MnInAl2 (I4/mmm)

MnInAl2 was derived from MnGaAl2 (I4/mmm) by replacing Ga by In.

Method
We optimised the atoms and lattice with plane-wave PBEsol in VASP, keeping the symmetry. For comparison we relaxed it with the hybrid HSE06 (our DFT code).

Computing times, on virtual CPUs of a shared AMD EPYC server
Method | k-points | One run
PBEsol (VASP) | 13×13×13 | not given
r2SCAN-L (VASP) | 13×13×13 | not given
r2SCAN (our DFT code) | 13×13×13 | 1.9 min on 4 CPUs
HSE12s (our DFT code) | 11×11×11 | 36 s on 12 CPUs
HSE06 (our DFT code) | 11×11×11 | 36 s on 12 CPUs
PBEsol+DMFT (w2dynamics) | 16×16×16 | not given
One run is the wall time to compute the 4-atom cell from scratch, at fixed geometry with those k-points, plus any analysis of its bands, orbitals and charges, which differs between methods. DMFT's k-points and times are for primitive cells, which can have fewer atoms, and one run covers its bands and all the iterations of its loop.

The formation energy's elemental references include antiferromagnetic fcc Mn. The anisotropy is the energy with the spins across an axis, as a mean over such directions, less that with them along it. Here that axis is the crystal's main axis of symmetry. It is the spin-orbit part alone, with no dipolar or shape energy, for a perfectly ordered crystal at 0 K, from the magnetic force theorem on a finer k-mesh than the one listed (in the first method, 22×22×22). In tests on 17 metals, PBEsol gave the measured sign for 16, but came within a factor of two for only 10. HSE06 tends to make a metal's bands too wide and its moments too large, so a GGA is often nearer to measurement. Bulk MnInAl2 was computed with parallel spins. At its relaxed geometry under PBEsol, the lower of two antiparallel starts ends within 15 meV per magnetic atom, so the true order is left open.

Structure
{"space_group": "I4/mmm (No. 139)", "abc_angstrom": [3.901, 3.901, 8.214], "angles": [90, 90, 90], "sites": [["Al", "4d", 0, 0.5, 0.25], ["Mn", "2a", 0, 0, 0], ["In", "2b", 0, 0, 0.5]]}

Properties
Property | Method and value
Formation energy (eV/atom) | PBEsol gives 0.056
Spin moment per atom (μB) | PBEsol gives 0.48, HSE06 gives 0.96
Volume per atom (Å³) | PBEsol gives 15.63
Magnetocrystalline anisotropy (positive for an easy axis), in meV/atom | PBEsol gives 0.061

It has no band gap in PBEsol, and the states at the Fermi level are mainly Mn d. It has none in HSE12s or HSE06 either. The machine-learned potential MACE-MPA-0 disagrees on the volume per atom, giving 16.76 Å³. Dynamical mean-field theory (PBEsol+DMFT in w2dynamics; U = 6 eV and J = 0.76 eV on Mn d) describes the paramagnet at 600 K. Such results depend on U and J. The paramagnet is a bad metal, in which d electrons of Mn scatter too strongly to form quasiparticles, so it has no mass enhancement. It has unscreened d moments of up to 2.1 μB.

Stability
At 0 K, PBEsol finds no imaginary vibration at the zone centre, though the machine-learned potential MACE-MPA-0 finds it unstable, with imaginary vibration in a supercell of 32 atoms (down to 42i cm⁻¹). In PBEsol it is unstable against its elements.